Relaxed structures: Sr3Al2O6

In Sr3Al2O6, every O atom was replaced by S or Se. Each began in the structure of Sr3Al2O6, and the atoms and the lattice relaxed within its symmetry.

Sr3Al2O6 (I4/mmm), relaxed in TM (VASP):
{"group": "I4/mmm", "cell": {"a": 3.756, "c": 20.179}, "sites": [["Al", "4e", 0, 0, 0.3963], ["O", "4e", 0, 0, 0.3068], ["O", "8g", 0, 0.5, 0.0858], ["Sr", "2a", 0, 0, 0], ["Sr", "4e", 0, 0, 0.1825]]}

Sr3Al2O6 (I4/mmm), relaxed in vdW-DF-cx (SIESTA):
{"group": "I4/mmm", "cell": {"a": 3.769, "c": 20.093}, "sites": [["Al", "4e", 0, 0, 0.3965], ["O", "4e", 0, 0, 0.3062], ["O", "8g", 0, 0.5, 0.0853], ["Sr", "2a", 0, 0, 0], ["Sr", "4e", 0, 0, 0.1826]]}

Sr3Al2S6 (I4/mmm), unstable to distortion according to a learned potential, relaxed in PBEsol (our DFT code):
{"group": "I4/mmm", "cell": {"a": 4.59, "c": 23.708}, "sites": [["Al", "4e", 0, 0, 0.3916], ["S", "4e", 0, 0, 0.2985], ["S", "8g", 0, 0.5, 0.0822], ["Sr", "2a", 0, 0, 0], ["Sr", "4e", 0, 0, 0.1744]]}

Sr3Al2S6 (I4/mmm), unstable to distortion according to a learned potential, relaxed in TM (VASP):
{"group": "I4/mmm", "cell": {"a": 4.598, "c": 23.853}, "sites": [["Al", "4e", 0, 0, 0.3918], ["S", "4e", 0, 0, 0.2993], ["S", "8g", 0, 0.5, 0.0825], ["Sr", "2a", 0, 0, 0], ["Sr", "4e", 0, 0, 0.1743]]}

Sr3Al2S6 (I4/mmm), unstable to distortion according to a learned potential, relaxed in vdW-DF-cx (SIESTA):
{"group": "I4/mmm", "cell": {"a": 4.625, "c": 23.87}, "sites": [["Al", "4e", 0, 0, 0.3919], ["S", "4e", 0, 0, 0.2983], ["S", "8g", 0, 0.5, 0.0817], ["Sr", "2a", 0, 0, 0], ["Sr", "4e", 0, 0, 0.1742]]}

Sr3Al2Se6 (I4/mmm), unstable to distortion according to a learned potential, relaxed in PBEsol (our DFT code):
{"group": "I4/mmm", "cell": {"a": 4.824, "c": 24.861}, "sites": [["Al", "4e", 0, 0, 0.3897], ["Se", "4e", 0, 0, 0.296], ["Se", "8g", 0, 0.5, 0.0813], ["Sr", "2a", 0, 0, 0], ["Sr", "4e", 0, 0, 0.1726]]}

Sr3Al2Se6 (I4/mmm), unstable to distortion according to a learned potential, relaxed in TM (VASP):
{"group": "I4/mmm", "cell": {"a": 4.831, "c": 24.998}, "sites": [["Al", "4e", 0, 0, 0.39], ["Se", "4e", 0, 0, 0.2969], ["Se", "8g", 0, 0.5, 0.0815], ["Sr", "2a", 0, 0, 0], ["Sr", "4e", 0, 0, 0.1723]]}

Sr3Al2Se6 (I4/mmm), unstable to distortion according to a learned potential, relaxed in vdW-DF-cx (SIESTA):
{"group": "I4/mmm", "cell": {"a": 4.869, "c": 25.016}, "sites": [["Al", "4e", 0, 0, 0.3902], ["Se", "4e", 0, 0, 0.2961], ["Se", "8g", 0, 0.5, 0.0808], ["Sr", "2a", 0, 0, 0], ["Sr", "4e", 0, 0, 0.1725]]}
